Relaxed structures: Ge4SiC5

Hydrostatic pressure was applied to Ge4SiC5. The atoms and the lattice relaxed at each pressure.

Ge4SiC5 (R3m), at 2 GPa, relaxed in r2SCAN+rVV10 (VASP):
{"group": "R3m", "cell": {"a": 3.009, "c": 47.095}, "sites": [["C", "3a", 0, 0, 0.357], ["C", "3a", 0, 0, 0.3891], ["C", "3a", 0, 0, 0.6215], ["C", "3a", 0, 0, 0.7802], ["C", "3a", 0, 0, 0.9653], ["Ge", "3a", 0, 0, 0.0068], ["Ge", "3a", 0, 0, 0.1304], ["Ge", "3a", 0, 0, 0.5777], ["Ge", "3a", 0, 0, 0.7398], ["Si", "3a", 0, 0, 0.1822]]}

Ge4SiC5 (R3m), at 2 GPa, relaxed in rev-vdW-DF2 (Quantum ESPRESSO):
{"group": "R3m", "cell": {"a": 3.019, "c": 47.271}, "sites": [["C", "3a", 0, 0, 0.035], ["C", "3a", 0, 0, 0.2198], ["C", "3a", 0, 0, 0.3785], ["C", "3a", 0, 0, 0.6111], ["C", "3a", 0, 0, 0.6429], ["Ge", "3a", 0, 0, 0.2601], ["Ge", "3a", 0, 0, 0.4226], ["Ge", "3a", 0, 0, 0.8693], ["Ge", "3a", 0, 0, 0.9934], ["Si", "3a", 0, 0, 0.8173]]}

Ge4SiC5 (R3m), at 4 GPa, relaxed in r2SCAN+rVV10 (VASP):
{"group": "R3m", "cell": {"a": 2.995, "c": 46.799}, "sites": [["C", "3a", 0, 0, 0.357], ["C", "3a", 0, 0, 0.3892], ["C", "3a", 0, 0, 0.6212], ["C", "3a", 0, 0, 0.7805], ["C", "3a", 0, 0, 0.9649], ["Ge", "3a", 0, 0, 0.0066], ["Ge", "3a", 0, 0, 0.1309], ["Ge", "3a", 0, 0, 0.5772], ["Ge", "3a", 0, 0, 0.74], ["Si", "3a", 0, 0, 0.1827]]}

Ge4SiC5 (R3m), at 4 GPa, relaxed in rev-vdW-DF2 (Quantum ESPRESSO):
{"group": "R3m", "cell": {"a": 3.004, "c": 46.964}, "sites": [["C", "3a", 0, 0, 0.357], ["C", "3a", 0, 0, 0.389], ["C", "3a", 0, 0, 0.6211], ["C", "3a", 0, 0, 0.7805], ["C", "3a", 0, 0, 0.9646], ["Ge", "3a", 0, 0, 0.0064], ["Ge", "3a", 0, 0, 0.1312], ["Ge", "3a", 0, 0, 0.5769], ["Ge", "3a", 0, 0, 0.7401], ["Si", "3a", 0, 0, 0.1832]]}

Ge4SiC5 (R3m), at 8 GPa, relaxed in r2SCAN+rVV10 (VASP):
{"group": "R3m", "cell": {"a": 2.996, "c": 43.994}, "sites": [["C", "3a", 0, 0, 0.0392], ["C", "3a", 0, 0, 0.2153], ["C", "3a", 0, 0, 0.3832], ["C", "3a", 0, 0, 0.6097], ["C", "3a", 0, 0, 0.6444], ["Ge", "3a", 0, 0, 0.2587], ["Ge", "3a", 0, 0, 0.4299], ["Ge", "3a", 0, 0, 0.8645], ["Ge", "3a", 0, 0, 0.995], ["Si", "3a", 0, 0, 0.8101]]}

Ge4SiC5 (R3m), at 8 GPa, relaxed in rev-vdW-DF2 (Quantum ESPRESSO):
{"group": "R3m", "cell": {"a": 2.996, "c": 44.798}, "sites": [["C", "3a", 0, 0, 0.0385], ["C", "3a", 0, 0, 0.2164], ["C", "3a", 0, 0, 0.3822], ["C", "3a", 0, 0, 0.6103], ["C", "3a", 0, 0, 0.6439], ["Ge", "3a", 0, 0, 0.2588], ["Ge", "3a", 0, 0, 0.4285], ["Ge", "3a", 0, 0, 0.8653], ["Ge", "3a", 0, 0, 0.995], ["Si", "3a", 0, 0, 0.8112]]}
